Relaxed structures: K2NaI3

In K2NaI3, a fraction x of the I atoms was replaced by Br. Every composition used one cell of 6 atoms with 3 of these sites, and the atoms and the lattice relaxed.

K2NaI3 (Immm), relaxed in vdW-DF (SIESTA):
{"group": "Immm", "cell": {"a": 4.899, "b": 7.019, "c": 14.804}, "sites": [["I", "2d", 0, 0.5, 0], ["I", "4j", 0, 0.5, 0.3472], ["K", "4i", 0, 0, 0.3301], ["Na", "2a", 0, 0, 0]]}

K2NaI2Br (Immm), relaxed in PBEsol (our DFT code):
{"group": "Immm", "cell": {"a": 4.64, "b": 6.833, "c": 14.163}, "sites": [["Br", "2d", 0, 0.5, 0], ["I", "4j", 0, 0.5, 0.3451], ["K", "4i", 0, 0, 0.3425], ["Na", "2a", 0, 0, 0]]}

K2NaI2Br (Immm), relaxed in vdW-DF (SIESTA):
{"group": "Immm", "cell": {"a": 4.758, "b": 6.982, "c": 14.472}, "sites": [["Br", "2d", 0, 0.5, 0], ["I", "4j", 0, 0.5, 0.3453], ["K", "4i", 0, 0, 0.3418], ["Na", "2a", 0, 0, 0]]}

K2NaIBr2 (Immm), relaxed in PBEsol (our DFT code):
{"group": "Immm", "cell": {"a": 4.588, "b": 6.473, "c": 13.844}, "sites": [["Br", "4j", 0, 0.5, 0.3492], ["I", "2d", 0, 0.5, 0], ["K", "4i", 0, 0, 0.3187], ["Na", "2a", 0, 0, 0]]}

K2NaIBr2 (Immm), relaxed in r2SCAN (our DFT code):
{"group": "Immm", "cell": {"a": 4.632, "b": 6.533, "c": 13.968}, "sites": [["Br", "4j", 0, 0.5, 0.3493], ["I", "2d", 0, 0.5, 0], ["K", "4i", 0, 0, 0.3186], ["Na", "2a", 0, 0, 0]]}

K2NaIBr2 (Immm), relaxed in vdW-DF (SIESTA):
{"group": "Immm", "cell": {"a": 4.715, "b": 6.641, "c": 14.169}, "sites": [["Br", "4j", 0, 0.5, 0.3486], ["I", "2d", 0, 0.5, 0], ["K", "4i", 0, 0, 0.3193], ["Na", "2a", 0, 0, 0]]}

K2NaBr3 (Immm), relaxed in PBEsol (our DFT code):
{"group": "Immm", "cell": {"a": 4.456, "b": 6.403, "c": 13.495}, "sites": [["Br", "2d", 0, 0.5, 0], ["Br", "4j", 0, 0.5, 0.3483], ["K", "4i", 0, 0, 0.3306], ["Na", "2a", 0, 0, 0]]}

K2NaBr3 (Immm), relaxed in r2SCAN (our DFT code):
{"group": "Immm", "cell": {"a": 4.484, "b": 6.456, "c": 13.61}, "sites": [["Br", "2d", 0, 0.5, 0], ["Br", "4j", 0, 0.5, 0.3487], ["K", "4i", 0, 0, 0.3304], ["Na", "2a", 0, 0, 0]]}

K2NaBr3 (Immm), relaxed in vdW-DF (SIESTA):
{"group": "Immm", "cell": {"a": 4.578, "b": 6.569, "c": 13.841}, "sites": [["Br", "2d", 0, 0.5, 0], ["Br", "4j", 0, 0.5, 0.348], ["K", "4i", 0, 0, 0.3308], ["Na", "2a", 0, 0, 0]]}
